Relaxed structures: BaCu2O2

In BaCu2O2, every O atom was replaced by S or Se. Each began in the structure of BaCu2O2, and the atoms and the lattice relaxed within its symmetry.

BaCu2O2 (I41/amd), relaxed in mBEEF (VASP):
{"group": "I4_1/amd", "origin": 2, "cell": {"a": 5.809, "c": 10.081}, "sites": [["Ba", "4b", 0, 0.25, 0.375], ["Cu", "8c", 0, 0, 0], ["O", "8e", 0, 0.25, 0.1134]]}

BaCu2O2 (I41/amd), relaxed in LC-ωPBE (our DFT code):
{"group": "I4_1/amd", "origin": 2, "cell": {"a": 5.708, "c": 10.097}, "sites": [["Ba", "4b", 0, 0.25, 0.375], ["Cu", "8c", 0, 0, 0], ["O", "8e", 0, 0.25, 0.1134]]}

BaCu2S2 (I41/amd), relaxed in r2SCAN (our DFT code):
{"group": "I4_1/amd", "origin": 2, "cell": {"a": 6.396, "c": 12.223}, "sites": [["Ba", "4b", 0, 0.25, 0.375], ["Cu", "8c", 0, 0, 0], ["S", "8e", 0, 0.25, 0.1163]]}

BaCu2S2 (I41/amd), relaxed in PBEsol (our DFT code):
{"group": "I4_1/amd", "origin": 2, "cell": {"a": 6.294, "c": 12.114}, "sites": [["Ba", "4b", 0, 0.25, 0.375], ["Cu", "8c", 0, 0, 0], ["S", "8e", 0, 0.25, 0.1184]]}

BaCu2S2 (I41/amd), relaxed in LDA (VASP):
{"group": "I4_1/amd", "origin": 2, "cell": {"a": 6.218, "c": 12.013}, "sites": [["Ba", "4b", 0, 0.25, 0.375], ["Cu", "8c", 0, 0, 0], ["S", "8e", 0, 0.25, 0.119]]}

BaCu2S2 (I41/amd), relaxed in mBEEF (VASP):
{"group": "I4_1/amd", "origin": 2, "cell": {"a": 6.479, "c": 12.287}, "sites": [["Ba", "4b", 0, 0.25, 0.375], ["Cu", "8c", 0, 0, 0], ["S", "8e", 0, 0.25, 0.1158]]}

BaCu2S2 (I41/amd), relaxed in LC-ωPBE (our DFT code):
{"group": "I4_1/amd", "origin": 2, "cell": {"a": 6.386, "c": 12.232}, "sites": [["Ba", "4b", 0, 0.25, 0.375], ["Cu", "8c", 0, 0, 0], ["S", "8e", 0, 0.25, 0.1168]]}

BaCu2S2 (I41/amd), relaxed in HSE06 (our DFT code):
{"group": "I4_1/amd", "origin": 2, "cell": {"a": 6.425, "c": 12.286}, "sites": [["Ba", "4b", 0, 0.25, 0.375], ["Cu", "8c", 0, 0, 0], ["S", "8e", 0, 0.25, 0.1176]]}

BaCu2Se2 (I41/amd), relaxed in r2SCAN (our DFT code):
{"group": "I4_1/amd", "origin": 2, "cell": {"a": 6.598, "c": 12.862}, "sites": [["Ba", "4b", 0, 0.25, 0.375], ["Cu", "8c", 0, 0, 0], ["Se", "8e", 0, 0.25, 0.1204]]}

BaCu2Se2 (I41/amd), relaxed in PBEsol (our DFT code):
{"group": "I4_1/amd", "origin": 2, "cell": {"a": 6.484, "c": 12.751}, "sites": [["Ba", "4b", 0, 0.25, 0.375], ["Cu", "8c", 0, 0, 0], ["Se", "8e", 0, 0.25, 0.1226]]}

BaCu2Se2 (I41/amd), relaxed in LDA (VASP):
{"group": "I4_1/amd", "origin": 2, "cell": {"a": 6.407, "c": 12.632}, "sites": [["Ba", "4b", 0, 0.25, 0.375], ["Cu", "8c", 0, 0, 0], ["Se", "8e", 0, 0.25, 0.1233]]}

BaCu2Se2 (I41/amd), relaxed in mBEEF (VASP):
{"group": "I4_1/amd", "origin": 2, "cell": {"a": 6.694, "c": 12.923}, "sites": [["Ba", "4b", 0, 0.25, 0.375], ["Cu", "8c", 0, 0, 0], ["Se", "8e", 0, 0.25, 0.1187]]}

BaCu2Se2 (I41/amd), relaxed in LC-ωPBE (our DFT code):
{"group": "I4_1/amd", "origin": 2, "cell": {"a": 6.589, "c": 12.838}, "sites": [["Ba", "4b", 0, 0.25, 0.375], ["Cu", "8c", 0, 0, 0], ["Se", "8e", 0, 0.25, 0.1204]]}

BaCu2Se2 (I41/amd), relaxed in HSE06 (our DFT code):
{"group": "I4_1/amd", "origin": 2, "cell": {"a": 6.634, "c": 12.925}, "sites": [["Ba", "4b", 0, 0.25, 0.375], ["Cu", "8c", 0, 0, 0], ["Se", "8e", 0, 0.25, 0.1213]]}
